Relaxed structures: MgTiO3

The amount of Nb in MgTiO3 was varied, by putting it in place of one Ti atom in cells of 40 and 20 atoms. In each cell the atoms and the lattice relaxed.

Nb substituting for Ti in MgTiO3 (R-3), 12.5% Nb, spin-polarized, relaxed in r2SCAN (VASP):
{"group": "R3", "cell": {"a": 10.153, "c": 13.905}, "sites": [["Mg", "3a", 0, 0, 0.3518], ["Mg", "3a", 0, 0, 0.6424], ["Mg", "9b", 0.0026, 0.5014, 0.3554], ["Mg", "9b", 0.1664, 0.8306, 0.9801], ["Nb", "3a", 0, 0, 0.8548], ["O", "9b", 0.0084, 0.1563, 0.2469], ["O", "9b", 0.0092, 0.6561, 0.2459], ["O", "9b", 0.0102, 0.1862, 0.5806], ["O", "9b", 0.0177, 0.8419, 0.086], ["O", "9b", 0.0186, 0.3414, 0.0869], ["O", "9b", 0.1581, 0.1458, 0.7534], ["O", "9b", 0.16, 0.6773, 0.0855], ["O", "9b", 0.1734, 0.4905, 0.5817], ["Ti", "3a", 0, 0, 0.1436], ["Ti", "9b", 0.0031, 0.5007, 0.8549], ["Ti", "9b", 0.0102, 0.5047, 0.1451]]}

Nb substituting for Ti in MgTiO3 (R-3), 12.5% Nb, spin-polarized, relaxed in PBEsol (VASP):
{"group": "R3", "cell": {"a": 10.14, "c": 13.897}, "sites": [["Mg", "3a", 0, 0, 0.3525], ["Mg", "3a", 0, 0, 0.6415], ["Mg", "9b", 0.0021, 0.5012, 0.3557], ["Mg", "9b", 0.1666, 0.8306, 0.9798], ["Nb", "3a", 0, 0, 0.8545], ["O", "9b", 0.0093, 0.1566, 0.2469], ["O", "9b", 0.0098, 0.1865, 0.5799], ["O", "9b", 0.0101, 0.6566, 0.2461], ["O", "9b", 0.0188, 0.8425, 0.0862], ["O", "9b", 0.0193, 0.3425, 0.0869], ["O", "9b", 0.1584, 0.1456, 0.7535], ["O", "9b", 0.159, 0.6768, 0.0856], ["O", "9b", 0.1738, 0.4901, 0.5817], ["Ti", "3a", 0, 0, 0.1442], ["Ti", "9b", 0.0034, 0.5014, 0.8549], ["Ti", "9b", 0.0096, 0.5043, 0.1451]]}

Nb substituting for Ti in MgTiO3 (R-3), 25% Nb, spin-polarized, relaxed in r2SCAN (VASP):
20
Lattice="2.5452 -4.4084 0 2.5452 4.4084 0 -2.5452 -1.4695 9.3017" pbc="T T T"
Mg 2.545 -1.469 0.265
O 1.555 -2.996 1.185
O 1.718 0.151 1.185
O 1.817 2.845 1.185
Ti 0 0 2.024
Nb 2.545 1.469 2.604
O 0.742 -1.357 3.469
O 3.544 0.036 3.469
O 0.805 1.321 3.469
Mg 2.545 -1.469 4.415
Mg 0 0 4.971
O 1.692 -2.771 5.864
O -0.991 -1.558 5.864
O 1.845 -0.079 5.864
Ti 0 -2.939 6.667
Ti 2.545 -1.469 7.294
O 0.699 -4.328 8.086
O 0.853 -1.639 8.086
O 0.993 1.558 8.086
Mg 0 0 8.965

Nb substituting for Ti in MgTiO3 (R-3), 25% Nb, spin-polarized, relaxed in PBEsol (VASP):
20
Lattice="2.5411 -4.4014 0 2.5411 4.4014 0 -2.5411 -1.4671 9.3016" pbc="T T T"
Mg 2.541 -1.467 0.266
O 1.549 -2.999 1.188
O 1.71 0.158 1.188
O 1.822 2.841 1.188
Ti 0 0 2.034
Nb 2.541 1.467 2.596
O 0.733 -1.359 3.466
O 3.539 0.045 3.466
O 0.81 1.314 3.466
Mg 2.541 -1.467 4.414
Mg 0 0 4.982
O 1.686 -2.762 5.865
O -0.992 -1.561 5.865
O 1.847 -0.079 5.865
Ti 0 -2.934 6.668
Ti 2.541 -1.467 7.293
O 0.692 -4.321 8.085
O 0.855 -1.641 8.085
O 0.994 1.561 8.085
Mg 0 0 8.951
